Relaxed structures: LaAgOS

In LaAgOS, every Ag atom was replaced by Li, Na or Cu. Each began in the structure of LaAgOS, and the atoms and the lattice relaxed within its symmetry.

LaLiOS (P4/nmm), relaxed in PBEsol (Quantum ESPRESSO):
{"group": "P4/nmm", "origin": 2, "cell": {"a": 3.977, "c": 8.631}, "sites": [["La", "2c", 0.25, 0.25, 0.8558], ["Li", "2b", 0.25, 0.75, 0.5], ["O", "2a", 0.25, 0.75, 0], ["S", "2c", 0.25, 0.25, 0.3373]]}

LaNaOS (P4/nmm), held on the lattice of LaAgOS, relaxed in PBEsol (Quantum ESPRESSO):
{"group": "P4/nmm", "origin": 2, "cell": {"a": 4.033, "c": 8.848}, "sites": [["La", "2c", 0.25, 0.25, 0.8661], ["Na", "2b", 0.25, 0.75, 0.5], ["O", "2a", 0.25, 0.75, 0], ["S", "2c", 0.25, 0.25, 0.3048]]}
